Relaxed structures: Ba2HoNbO6

Films of Ba2HoNbO6 with (110) faces were cut to different thicknesses. Each has the bulk's composition, and bare surfaces. The in-plane lattice was held at the bulk's, and all atoms relaxed.

Ba2HoNbO6 (Fm-3m), spin-polarized, relaxed in PBEsol:
{"group": "Fm-3m", "cell": {"a": 8.396}, "sites": [["Ba", "8c", 0.25, 0.25, 0.25], ["Ho", "4a", 0, 0, 0], ["Nb", "4b", 0, 0, 0.5], ["O", "24e", 0, 0, 0.2632]]}

Ba2HoNbO6 (Fm-3m), spin-polarized, relaxed in r2SCAN:
{"group": "Fm-3m", "cell": {"a": 8.449}, "sites": [["Ba", "8c", 0.25, 0.25, 0.25], ["Ho", "4a", 0, 0, 0], ["Nb", "4b", 0, 0, 0.5], ["O", "24e", 0, 0, 0.2638]]}

The (110) surface of Ba2HoNbO6 (Fm-3m), 5.9 Å film, spin-polarized, relaxed in PBEsol:
20
Lattice="5.9366 0 0 0 8.3957 0 0 0 18.7798" pbc="T T F"
O 1.445 0 6.846
O 4.491 0 6.846
Nb 2.968 0 7.855
Ho 2.968 4.198 7.877
Ba 0 1.864 8.04
O 2.968 2.025 8.041
O 2.968 6.37 8.041
Ba 0 6.531 8.04
O 1.38 4.198 9.165
O 4.557 4.198 9.165
O 1.589 0 9.615
O 4.348 0 9.615
O 0 2.172 10.739
Ba 2.968 2.333 10.74
Ba 2.968 6.062 10.74
O 0 6.223 10.739
Ho 0 0 10.902
Nb 0 4.198 10.925
O 1.523 4.198 11.934
O 4.414 4.198 11.934

The (110) surface of Ba2HoNbO6 (Fm-3m), 5.9 Å film, spin-polarized, relaxed in r2SCAN:
20
Lattice="5.9744 0 0 0 8.4491 0 0 0 18.7798" pbc="T T F"
O 1.469 0 6.814
O 4.505 0 6.814
Nb 2.987 0 7.825
Ho 2.987 4.225 7.889
Ba 0 1.886 8.018
O 2.987 2.035 8.014
O 2.987 6.415 8.014
Ba 0 6.563 8.018
O 1.393 4.225 9.176
O 4.582 4.225 9.176
O 1.595 0 9.604
O 4.38 0 9.604
O 0 2.19 10.765
Ba 2.987 2.338 10.762
Ba 2.987 6.111 10.762
O 0 6.259 10.765
Ho 0 0 10.891
Nb 0 4.225 10.955
O 1.518 4.225 11.966
O 4.456 4.225 11.966

The (110) surface of Ba2HoNbO6 (Fm-3m), 8.9 Å film, spin-polarized, relaxed in PBEsol:
30
Lattice="5.9366 0 0 0 8.3957 0 0 0 21.7481" pbc="T T F"
O 1.442 0 6.658
O 4.495 0 6.658
Nb 2.968 0 7.68
Ba 0 1.774 7.907
O 2.968 2.047 7.903
O 2.968 6.348 7.903
Ba 0 6.622 7.907
Ho 2.968 4.198 8.111
O 1.557 0 9.351
O 4.38 0 9.351
O 1.388 4.198 9.439
O 4.549 4.198 9.439
Ho 0 0 10.874
Ba 2.968 1.885 10.874
O 0 2.23 10.874
Nb 0 4.198 10.874
O 0 6.165 10.874
Ba 2.968 6.511 10.874
O 1.388 4.198 12.309
O 4.549 4.198 12.309
O 1.557 0 12.397
O 4.38 0 12.397
Ho 2.968 4.198 13.637
Ba 0 1.774 13.841
O 2.968 2.047 13.845
O 2.968 6.348 13.845
Ba 0 6.622 13.841
Nb 2.968 0 14.068
O 1.442 0 15.09
O 4.495 0 15.09
